Relaxed structures: MgZnO2

In MgZnO2, a fraction x of the Zn atoms was replaced by Ca. Every composition used one cell of 8 atoms with 2 of these sites, and the atoms and the lattice relaxed.

MgZnO2 (Pmmn), relaxed in PBEsol (VASP):
{"group": "Pmmn", "origin": 2, "cell": {"a": 3.008, "b": 4.241, "c": 5.987}, "sites": [["Mg", "2a", 0.25, 0.25, 0.8734], ["O", "2b", 0.25, 0.75, 0.3712], ["O", "2b", 0.25, 0.75, 0.8813], ["Zn", "2a", 0.25, 0.25, 0.3732]]}

MgZnO2 (Pmmn), relaxed in mBEEF (VASP):
{"group": "Pmmn", "origin": 2, "cell": {"a": 3.015, "b": 4.265, "c": 5.996}, "sites": [["Mg", "2a", 0.25, 0.25, 0.8734], ["O", "2b", 0.25, 0.75, 0.3694], ["O", "2b", 0.25, 0.75, 0.8835], ["Zn", "2a", 0.25, 0.25, 0.3699]]}

Mg2CaZnO4 (Pmm2), relaxed in PBEsol (VASP):
{"group": "Pmm2", "cell": {"a": 3.076, "b": 4.421, "c": 6.2}, "sites": [["Ca", "1a", 0, 0, 0.6206], ["Mg", "1a", 0, 0, 0.123], ["Mg", "1d", 0.5, 0.5, 0.8863], ["O", "1b", 0, 0.5, 0.124], ["O", "1b", 0, 0.5, 0.6358], ["O", "1c", 0.5, 0, 0.349], ["O", "1c", 0.5, 0, 0.8961], ["Zn", "1d", 0.5, 0.5, 0.3652]]}

MgCaO2 (Pmmn), relaxed in PBEsol (VASP):
{"group": "Pmmn", "origin": 2, "cell": {"a": 3.147, "b": 4.59, "c": 6.381}, "sites": [["Ca", "2a", 0.25, 0.25, 0.3653], ["Mg", "2a", 0.25, 0.25, 0.8832], ["O", "2b", 0.25, 0.75, 0.3538], ["O", "2b", 0.25, 0.75, 0.8973]]}

MgCaO2 (Pmmn), relaxed in mBEEF (VASP):
{"group": "Pmmn", "origin": 2, "cell": {"a": 3.155, "b": 4.64, "c": 6.436}, "sites": [["Ca", "2a", 0.25, 0.25, 0.3645], ["Mg", "2a", 0.25, 0.25, 0.8851], ["O", "2b", 0.25, 0.75, 0.3512], ["O", "2b", 0.25, 0.75, 0.9006]]}
